Relaxed structures: Ge2SiN4

One point defect at a time was put into Ge2SiN4: N vacancy (site 2 of 8); Si vacancy (site 2 of 2). The perfect cell has 42 atoms. Its lattice was held, and the atoms relaxed.

A neutral N vacancy (site 2 of 8) in Ge2SiN4 (Pm), 42-atom cell, spin-polarized, relaxed in PBEsol:
41
Lattice="-7.9072 0 0.0006 -3.9531 0 -6.8543 0 -9.0729 0" pbc="T T T"
N -9.262 -7.561 -6.786
N -9.39 -4.542 -6.643
N -9.39 -1.506 -6.643
Ge -9.333 -9.034 -5.682
Ge -9.333 -6.087 -5.682
Ge -9.311 -3.024 -5.641
Si -6.275 -6.046 -5.225
Si -6.263 -3.024 -5.225
Si -6.275 -0.003 -5.225
N -5.5 -7.561 -4.804
N -5.472 -4.533 -4.769
N -5.472 -1.516 -4.769
N -2.91 -9.018 -4.555
N -2.91 -6.104 -4.555
N -7.882 -6.043 -4.556
N -2.886 -3.024 -4.561
N -7.882 -0.005 -4.556
N -7.855 -3.024 -4.531
Ge -3.75 -4.553 -4.082
Ge -3.75 -1.495 -4.082
Ge -3.848 -7.561 -3.903
Si -8.138 -6.049 -2.838
Si -8.136 -3.024 -2.818
Si -8.138 0.001 -2.838
N -8.872 -7.561 -2.331
N -3.949 -4.64 -2.254
N -8.925 -4.535 -2.343
N -8.925 -1.514 -2.343
N -3.949 -1.408 -2.254
N -6.56 -6.041 -2.115
N -6.558 -3.024 -2.085
N -6.56 -0.007 -2.115
Ge -5.548 -7.561 -1.817
Ge -5.666 -4.542 -1.606
Ge -5.666 -1.506 -1.606
Ge -2.46 -7.561 -1.167
Ge -2.46 -4.545 -1.156
Ge -2.46 -1.504 -1.156
N -2.37 -6.033 -0.104
N -2.455 -3.024 -0.119
N -2.37 -0.015 -0.104

A neutral Si vacancy (site 2 of 2) in Ge2SiN4 (Pm), 42-atom cell, spin-polarized, relaxed in PBEsol:
41
Lattice="-7.9072 0 0.0006 -3.9531 0 -6.8543 0 -9.0729 0" pbc="T T T"
N -9.349 -7.569 -6.655
N -9.322 -4.536 -6.656
N -9.349 -1.504 -6.655
Ge -9.279 -6.052 -5.66
Ge -9.279 -3.021 -5.66
Ge -9.321 0 -5.629
Si -6.247 -6.047 -5.213
Si -6.247 -3.025 -5.213
Si -6.154 0 -5.235
N -5.423 -7.543 -4.779
N -5.458 -4.536 -4.756
N -5.423 -1.53 -4.779
N -2.873 -6.043 -4.606
N -2.873 -3.03 -4.606
N -7.779 0 -4.644
N -2.93 0 -4.642
N -7.841 -6.059 -4.524
N -7.841 -3.014 -4.524
Ge -3.733 -4.536 -4.078
Ge -3.712 -7.554 -4.05
Ge -3.712 -1.519 -4.05
Si -8.158 -6.049 -2.803
Si -8.158 -3.024 -2.803
N -9.082 -7.421 -2.423
N -9.082 -1.652 -2.423
N -8.929 -4.536 -2.342
N -3.947 -4.536 -2.258
N -3.97 -7.558 -2.238
N -3.97 -1.515 -2.238
N -6.566 0 -2.241
N -6.581 -6.05 -2.064
N -6.581 -3.023 -2.064
Ge -5.712 -7.594 -1.62
Ge -5.668 -4.536 -1.606
Ge -5.712 -1.479 -1.62
Ge -2.452 -7.544 -1.161
Ge -2.452 -1.529 -1.161
Ge -2.453 -4.536 -1.148
N -2.474 -6.038 -0.084
N -2.474 -3.035 -0.084
N -2.341 0 -0.125
